Relaxed structures: CaBi2ZrO6

In CaBi2ZrO6, every Ca atom was replaced by Sn, Ba or Pb. Each began in the structure of CaBi2ZrO6, and the atoms and the lattice relaxed within its symmetry.

CaBi2ZrO6 (R3), relaxed in HSE06 (VASP):
{"group": "R3", "cell": {"a": 5.931, "c": 15.023}, "sites": [["Bi", "3a", 0, 0, 0.2903], ["Bi", "3a", 0, 0, 0.7868], ["Ca", "3a", 0, 0, 0.0011], ["O", "9b", 0.0859, 0.6953, 0.0591], ["O", "9b", 0.0898, 0.348, 0.5528], ["Zr", "3a", 0, 0, 0.4961]]}

SnBi2ZrO6 (R3), relaxed in PBEsol (VASP):
{"group": "R3", "cell": {"a": 6.013, "c": 14.367}, "sites": [["Bi", "3a", 0, 0, 0.277], ["Bi", "3a", 0, 0, 0.7792], ["O", "9b", 0.015, 0.7519, 0.39], ["O", "9b", 0.0792, 0.344, 0.5586], ["Sn", "3a", 0, 0, 0.0102], ["Zr", "3a", 0, 0, 0.4979]]}

SnBi2ZrO6 (R3), relaxed in r2SCAN (VASP):
{"group": "R3", "cell": {"a": 6.053, "c": 14.359}, "sites": [["Bi", "3a", 0, 0, 0.2785], ["Bi", "3a", 0, 0, 0.7781], ["O", "9b", 0.0198, 0.7577, 0.3891], ["O", "9b", 0.0907, 0.3468, 0.5597], ["Sn", "3a", 0, 0, 0.0083], ["Zr", "3a", 0, 0, 0.4986]]}

BaBi2ZrO6 (R3), relaxed in PBEsol (VASP):
{"group": "R3", "cell": {"a": 6.044, "c": 15.289}, "sites": [["Ba", "3a", 0, 0, 0.0178], ["Bi", "3a", 0, 0, 0.2828], ["Bi", "3a", 0, 0, 0.7879], ["O", "9b", 0.0058, 0.3806, 0.2177], ["O", "9b", 0.0446, 0.7674, 0.3915], ["Zr", "3a", 0, 0, 0.4942]]}

BaBi2ZrO6 (R3), relaxed in r2SCAN (VASP):
{"group": "R3", "cell": {"a": 6.095, "c": 15.303}, "sites": [["Ba", "3a", 0, 0, 0.9804], ["Bi", "3a", 0, 0, 0.2116], ["Bi", "3a", 0, 0, 0.7151], ["O", "9b", 0.0535, 0.3369, 0.1163], ["O", "9b", 0.1036, 0.7117, 0.2763], ["Zr", "3a", 0, 0, 0.5051]]}

PbBi2ZrO6 (R3), relaxed in HSE06 (VASP):
{"group": "R3", "cell": {"a": 6.05, "c": 15.197}, "sites": [["Bi", "3a", 0, 0, 0.2891], ["Bi", "3a", 0, 0, 0.7893], ["O", "9b", 0.0133, 0.7519, 0.391], ["O", "9b", 0.0763, 0.3401, 0.5507], ["Pb", "3a", 0, 0, 0.011], ["Zr", "3a", 0, 0, 0.4956]]}

PbBi2ZrO6 (R3), relaxed in PBEsol (VASP):
{"group": "R3", "cell": {"a": 6.006, "c": 14.995}, "sites": [["Bi", "3a", 0, 0, 0.2823], ["Bi", "3a", 0, 0, 0.7848], ["O", "9b", 0.0208, 0.7525, 0.392], ["O", "9b", 0.0591, 0.3359, 0.5535], ["Pb", "3a", 0, 0, 0.0106], ["Zr", "3a", 0, 0, 0.496]]}

PbBi2ZrO6 (R3), relaxed in r2SCAN (VASP):
{"group": "R3", "cell": {"a": 6.059, "c": 14.938}, "sites": [["Bi", "3a", 0, 0, 0.215], ["Bi", "3a", 0, 0, 0.7162], ["O", "9b", 0.0058, 0.4042, 0.7798], ["O", "9b", 0.0887, 0.6869, 0.276], ["Pb", "3a", 0, 0, 0.9879], ["Zr", "3a", 0, 0, 0.5033]]}

PbBi2ZrO6 (R3), held on the lattice of CaBi2ZrO6, relaxed in HSE06 (VASP):
{"group": "R3", "cell": {"a": 5.934, "c": 15.043}, "sites": [["Bi", "3a", 0, 0, 0.2839], ["Bi", "3a", 0, 0, 0.7855], ["O", "9b", 0.0238, 0.7543, 0.3911], ["O", "9b", 0.0627, 0.3369, 0.5536], ["Pb", "3a", 0, 0, 0.0106], ["Zr", "3a", 0, 0, 0.4957]]}

PbBi2ZrO6 (R3), held on the lattice of CaBi2ZrO6, relaxed in PBEsol (VASP):
{"group": "R3", "cell": {"a": 5.883, "c": 14.803}, "sites": [["Bi", "3a", 0, 0, 0.2777], ["Bi", "3a", 0, 0, 0.7827], ["O", "9b", 0.026, 0.7548, 0.3911], ["O", "9b", 0.0586, 0.3367, 0.5561], ["Pb", "3a", 0, 0, 0.0123], ["Zr", "3a", 0, 0, 0.496]]}

PbBi2ZrO6 (R3), held on the lattice of CaBi2ZrO6, relaxed in r2SCAN (VASP):
{"group": "R3", "cell": {"a": 5.93, "c": 14.875}, "sites": [["Bi", "3a", 0, 0, 0.2797], ["Bi", "3a", 0, 0, 0.7829], ["O", "9b", 0.0269, 0.7568, 0.3904], ["O", "9b", 0.0638, 0.3375, 0.5558], ["Pb", "3a", 0, 0, 0.0123], ["Zr", "3a", 0, 0, 0.4964]]}
